Ca3HfTiMnO9 (P3m1)

Ca3HfTiMnO9 was modelled from Ba3Hf2MnO9 (P-3m1) by replacing 50% of the Hf by Ti in an ordered pattern, then replacing Ba by Ca.

How was it computed?
We optimised the atoms and lattice with plane-wave r2SCAN in VASP, keeping the symmetry. We then ran the hybrid HSE06 (VASP) on the result.

Computing times, on virtual CPUs of a shared Intel Xeon server
Method | k-points | One run
r2SCAN (VASP) | 5×5×4 | not given
mBJ (VASP) | 5×5×4 | not given
DD-r2SCANH (VASP) | 3×3×2 | not given
HSE06 (VASP) | 3×3×2 | not given
PBEsol+DMFT (w2dynamics) | 8×8×6 | 19 min on 8 CPUs
One run is the wall time to compute the 15-atom cell from scratch, at fixed geometry with those k-points, plus any analysis of its bands, orbitals and charges, which differs between methods. One run of DD-r2SCANH (VASP) leaves out the run for its permittivity. DMFT's k-points and times are for primitive cells, which can have fewer atoms, and one run covers its bands and all the iterations of its loop.

A machine-learned potential finds that this structure, once disturbed, distorts and gains at least 43 meV per atom. The formation energy's elemental references include antiferromagnetic fcc Mn. The spins were started parallel, and another order may lie lower.

Where are the atoms?
The crystal is trigonal (P3m1). Its primitive cell in POSCAR format:
Ca3HfTiMnO9
1.0
5.4702 0 0
-2.7351 4.7373 0
0 0 6.7903
O Mn Ca Ti Hf
9 1 3 1 1
Direct
0.498 0.996 0.9892
0.004 0.502 0.9892
0.498 0.502 0.9892
0.1637 0.8363 0.6627
0.8392 0.1608 0.3465
0.1637 0.3274 0.6627
0.8392 0.6783 0.3465
0.6726 0.8363 0.6627
0.3217 0.1608 0.3465
0 0 0.5018
0 0 0.9666
0.3333 0.6667 0.3661
0.6667 0.3333 0.6671
0.3333 0.6667 0.8306
0.6667 0.3333 0.1726

What does the calculation predict?
Property | r2SCAN | HSE06
Band gap (eV) | 2.27 | 3.52
Formation energy (eV/atom) | −3.221 | n/a
Spin moment per atom (μB) | 0.20 | 0.20
Volume per atom (Å³) | 11.73 | n/a

In r2SCAN the valence edge is mainly O p; the conduction edge is mainly Mn d and Ti d. PBEsol in the program VASP disagrees on the band gap, giving 1.37 eV. Local-orbital PBEsol in the program SIESTA disagrees on the band gap, giving 1.38 eV. mTASK in the program VASP has no result, as it failed a test of convergence. Dynamical mean-field theory (PBEsol+DMFT in w2dynamics; U = 6.8 eV and J = 0.76 eV on Mn d; a static U of 8 eV on O p) describes the paramagnet at 600 K. Such results depend on U and J, and a gap is typically 0.6 eV off. The paramagnet is an insulator, whose states are 59% Mn d just below the gap and 79% just above. It has a gap of about 2.3 eV and unscreened d moments of up to 2.9 μB.

What is known of its stability?
At 0 K, the machine-learned potential MACE-MPA-0 finds it unstable, with imaginary vibration at the zone centre (down to 177i cm⁻¹).